Relaxed structures: CdMn2Te3

In CdMn2Te3, every Cd atom was replaced by Mg or Zn. Each began in the structure of CdMn2Te3, and the atoms and the lattice relaxed within its symmetry.

CdMn2Te3 (P-3m1), spin-polarized, relaxed in PBE (VASP):
{"group": "P-3m1", "cell": {"a": 4.192, "c": 20.227}, "sites": [["Cd", "2c", 0, 0, 0.3277], ["Mn", "1a", 0, 0, 0], ["Mn", "1b", 0, 0, 0.5], ["Mn", "2c", 0, 0, 0.1563], ["Te", "2d", "1/3", "2/3", 0.0782], ["Te", "2d", "1/3", "2/3", 0.4211], ["Te", "2d", "1/3", "2/3", 0.7644]]}

MgMn2Te3 (P-3m1), held on the lattice of CdMn2Te3, spin-polarized, relaxed in PBE (VASP):
{"group": "P-3m1", "cell": {"a": 4.192, "c": 20.227}, "sites": [["Mg", "2c", 0, 0, 0.33], ["Mn", "1a", 0, 0, 0], ["Mn", "1b", 0, 0, 0.5], ["Mn", "2c", 0, 0, 0.1601], ["Te", "2d", "1/3", "2/3", 0.0801], ["Te", "2d", "1/3", "2/3", 0.4175], ["Te", "2d", "1/3", "2/3", 0.7575]]}
